Relaxed structures: W3MoO12

In W3MoO12, every W atom was replaced by Cr, Te or Re. Each began in the structure of W3MoO12, and the atoms and the lattice relaxed within its symmetry.

Cr3MoO12 (I4mm), unstable to distortion according to a learned potential, relaxed in LDA (VASP):
{"group": "I4mm", "cell": {"a": 6.975, "c": 8.331}, "sites": [["Cr", "2a", 0, 0, 0.7881], ["Cr", "4b", 0, 0.5, 0.1991], ["Mo", "2a", 0, 0, 0.3067], ["O", "2a", 0, 0, 0.5097], ["O", "2a", 0, 0, 0.9779], ["O", "4b", 0, 0.5, 0.0111], ["O", "8d", 0, 0.251, 0.746], ["O", "8d", 0, 0.2576, 0.2534]]}

Te3MoO12 (Im-3m), unstable to distortion according to a learned potential, relaxed in LDA (VASP):
{"group": "Im-3m", "cell": {"a": 7.517}, "sites": [["Mo", "2a", 0, 0, 0], ["O", "12d", 0, 0.25, 0.5], ["O", "12e", 0, 0, 0.2492], ["Te", "6b", 0, 0, 0.5]]}

Re3MoO12 (Im-3m), relaxed in LDA (VASP):
{"group": "Im-3m", "cell": {"a": 7.509}, "sites": [["Mo", "2a", 0, 0, 0], ["O", "12d", 0, 0.25, 0.5], ["O", "12e", 0, 0, 0.2514], ["Re", "6b", 0, 0, 0.5]]}

Cr3MoO12 (I4mm), held on the lattice of W3MoO12, relaxed in LDA (VASP) (doubtful):
{"group": "I4mm", "cell": {"a": 7.495, "c": 7.776}, "sites": [["Cr", "2a", 0, 0, 0.7786], ["Cr", "4b", 0, 0.5, 0.2139], ["Mo", "2a", 0, 0, 0.2829], ["O", "2a", 0, 0, 0.5023], ["O", "2a", 0, 0, 0.9845], ["O", "4b", 0, 0.5, 0.0114], ["O", "8d", 0, 0.2509, 0.7495], ["O", "8d", 0, 0.2565, 0.2508]]}
